Computed properties of Ba2AlSnAs (P21/m)

This crystal was derived from Ba2GaSnAs (P21/m) by replacing Ga by Al.

Method
The geometry is from r2SCAN (VASP, 520 eV cutoff) under symmetry constraints. Single-point runs followed with the hybrid HSE06 (VASP). Values from PBEsol (VASP) and the machine-learned potential MACE-MPA-0 follow a separate relaxation.

Computing times, on virtual CPUs of a shared Intel Xeon server
Method | k-points | One run
r2SCAN (VASP) | 4×6×3 | 5.4 min on 4 CPUs
PBEsol (VASP) | 4×6×3 | 5.3 min on 2 CPUs
ωB97X (VASP) | 2×3×2 | 2.1 min on 16 CPUs
HSE06 (VASP) | 2×3×2 | 98 s on 16 CPUs
MACE-MPA-0 | n/a | under 1 s on 1 CPU
One run is the wall time to compute the 10-atom cell from scratch, at fixed geometry with those k-points, plus any analysis of its bands, orbitals and charges, which differs between methods.

Structure
The crystal is monoclinic (P21/m). Its primitive cell in extended XYZ format, in Å:
10
Lattice="8.0682 0 0.0057 0 4.6397 0 -3.0655 0 9.7427" pbc="T T T"
Al 1.915 3.48 7.2
Al 3.088 1.16 2.548
As 4.132 3.48 8.05
As 0.871 1.16 1.698
Sn 4.479 3.48 2.929
Sn 0.524 1.16 6.819
Ba 0.324 3.48 3.904
Ba 4.678 1.16 5.845
Ba -1.075 3.48 9.403
Ba 6.077 1.16 0.345

Properties
Property | Method and value
Band gap (eV) | r2SCAN gives 0.23, HSE06 gives 0.47, PBEsol gives 0.00
Formation energy (eV/atom) | r2SCAN gives −0.915, PBEsol gives −0.747, MACE-MPA-0 gives −0.723
Volume per atom (Å³) | r2SCAN gives 36.48, PBEsol gives 34.76, MACE-MPA-0 gives 36.50
Bulk modulus (GPa) | MACE-MPA-0 gives 24

ωB97X typically makes a semiconductor's gap 4.2 eV too wide. The hybrid ωB97X in the program VASP disagrees on the band gap, giving 4.41 eV. GAM in the program VASP disagrees on the formation energy, giving −0.254 eV/atom.

Stability
At 0 K, MACE-MPA-0 finds no imaginary vibration in a supercell of 40 atoms.